HfTiPt10 (C2/m)

HfTiPt10 was modelled from TiPt5 (Cmmm) by replacing 50% of the Ti by Zr in an ordered pattern, then replacing Zr by Hf.

r2SCAN: meta-GGA DFT (VASP), gave the structure
PBEsol: plane-wave DFT (Quantum ESPRESSO), relaxed for itself
SevenNet-l3i5: machine-learned potential, relaxed for itself

Computing times, on virtual CPUs of a shared Intel Xeon server
Method | k-points | One run
r2SCAN (VASP) | 6×6×6 | not given
PBEsol (Quantum ESPRESSO) | 6×6×6 | 5.7 min on 16 CPUs
SevenNet-l3i5 | n/a | 1.6 s on 1 CPU
One run is the wall time to compute the 12-atom cell from scratch, at fixed geometry with those k-points, plus any analysis of its bands, orbitals and charges, which differs between methods.

The density of states is a broadened average over interpolated bands, and can be 20% or more from the value at the Fermi level itself. The k-mesh alone can make changes of about 3% in the density of states, so its trend here is hardly resolved.

Monoclinic, C2/m (No. 12), with a = 7.844 Å, b = 8.006 Å, c = 6.256 Å, β = 108.2°
Hf 2a (0, 0, 0)
Ti 2b (0, 1/2, 0)
Pt 4e (1/4, 1/4, 0), 4i (0.173, 0, 0.678), 4i (0.333, 0, 0.316), 8j (0.083, 0.251, 0.333)

Property | r2SCAN | PBEsol | SevenNet-l3i5
Formation energy (eV/atom) | −0.724 | −0.683 | −0.722
Volume per atom (Å³) | 15.55 | 15.22 | 15.83
Bulk modulus (GPa) | n/a | n/a | 229
Density of states within 0.4 eV of E_F (states/eV per atom) | 0.74 | 0.77 | n/a

It has no band gap in r2SCAN, and the states at the Fermi level are mainly Pt d.

At 0 K, SevenNet-l3i5 finds no imaginary vibration at the zone centre.